ZrTaGe2 (Pmm2)

ZrTaGe2 was derived from TiTaGe2 (Pmm2; itself made from TiSi by substitution) by replacing Ti by Zr.

Method
PBEsol: plane-wave DFT (VASP), gave the structure
PW91: plane-wave DFT (GPAW), relaxed for itself

Computing times, on virtual CPUs of a shared server
Method | k-points | One run
PBEsol (VASP) | 12×8×7 | not given
PW91 (GPAW) | 12×8×7 | 94 s on 2 CPUs
MS2 (GPAW) | 12×8×7 | 5.2 min on 2 CPUs
One run is the wall time to compute the 4-atom cell from scratch, at fixed geometry with those k-points, plus any analysis of its bands, orbitals and charges, which differs between methods.

The density of states is a broadened average over interpolated bands, and can be 20% or more from the value at the Fermi level itself. The Fermi velocity is from interpolated bands, which at times puts it 10 to 20% too low.

Properties
Property | Method and value
Formation energy (eV/atom) | PBEsol gives −0.359
Volume per atom (Å³) | PBEsol gives 17.67, PW91 gives 18.28
Density of states at E_F (states/eV per atom) | PBEsol gives 0.47, PW91 gives 0.49
Mean Fermi velocity (10⁵ m/s) | PBEsol gives 5.6, PW91 gives 5.5

It has no band gap in PBEsol, and the states at the Fermi level are mainly Ta d and Zr d. The machine-learned potential SevenNet-l3i5 has no result, as it relaxes the parent to another structure.

Structure
The crystal is orthorhombic, Pmm2 (No. 25), with a = 3.049 Å, b = 4.322 Å, c = 5.364 Å. Its sites are Zr 1a (0, 0, 0.964); Ge 1b (0, 1/2, 0.625), 1d (1/2, 1/2, 0.149); Ta 1c (1/2, 0, 0.466).